Tetragonal LaNiGa5 from first principles

LaNiGa5 was modelled from ScNiGa5 (P4/mmm) by replacing Sc by La.

Method
PBEsol: plane-wave DFT, gave the structure
SevenNet-0: machine-learned potential, relaxed for itself
r2SCAN: meta-GGA DFT, relaxed for itself

Computing times, on virtual CPUs of a shared Intel Xeon server
Method | k-points | One run
PBEsol | 9×9×6 | 76 s on 1 CPU
r2SCAN | 9×9×6 | 92 s on 1 CPU
SevenNet-0 | n/a | under 1 s on 1 CPU
One run is the wall time to compute the 7-atom cell from scratch, at fixed geometry with those k-points, plus any analysis of its bands, orbitals and charges, which differs between methods.

The properties listed below are for a state with no moment on Ni. The density of states is a broadened average over interpolated bands, and can be 20% or more from the value at the Fermi level itself.

Structure
The crystal is tetragonal (P4/mmm). Its primitive cell in POSCAR format:
LaNiGa5
1.0
4.2893 0 0
0 4.2893 0
0 0 6.9387
La Ni Ga
1 1 5
Direct
0 0 0
0 0 0.5
0.5 0.5 0
0 0.5 0.315
0 0.5 0.685
0.5 0 0.315
0.5 0 0.685

Stability
At 0 K, PBEsol finds no imaginary vibration at the zone centre, though SevenNet-0 finds it unstable, with imaginary vibration in a supercell of 28 atoms (down to 37i cm⁻¹).

Properties
Property | PBEsol | SevenNet-0 | r2SCAN
Formation energy (eV/atom) | −0.470 | −0.465 | −0.442
Volume per atom (Å³) | 18.24 | 19.01 | 18.71
Bulk modulus (GPa) | 85 | 76 | 80
Density of states at E_F (states/eV per atom) | 0.41 | n/a | 0.39
Shear modulus (GPa) | 51 | 26 | 48
Debye temperature from elasticity (K) | 335 | 243 | 328
Highest phonon at Γ (cm⁻¹) | 220 | 206 | 219

It has no band gap in PBEsol.